Relaxed structures: Ga3PAs2

In Ga3PAs2, every As atom was replaced by N or Bi. Each began in the structure of Ga3PAs2, and the atoms and the lattice relaxed within its symmetry.

Ga3PAs2 (I-4m2), relaxed in PBEsol (VASP):
{"group": "I-4m2", "cell": {"a": 3.95, "c": 16.764}, "sites": [["As", "4f", 0, 0.5, 0.0853], ["Ga", "2b", 0, 0, 0.5], ["Ga", "4e", 0, 0, 0.1707], ["P", "2d", 0, 0.5, 0.75]]}

Ga3PN2 (I-4m2), relaxed in PBEsol (VASP):
{"group": "I-4m2", "cell": {"a": 3.42, "c": 14.263}, "sites": [["Ga", "2b", 0, 0, 0.5], ["Ga", "4e", 0, 0, 0.1458], ["N", "4f", 0, 0.5, 0.0714], ["P", "2d", 0, 0.5, 0.75]]}

Ga3PBi2 (I-4m2), relaxed in PBEsol (VASP):
{"group": "I-4m2", "cell": {"a": 4.246, "c": 18.235}, "sites": [["Bi", "4f", 0, 0.5, 0.0905], ["Ga", "2b", 0, 0, 0.5], ["Ga", "4e", 0, 0, 0.1816], ["P", "2d", 0, 0.5, 0.75]]}
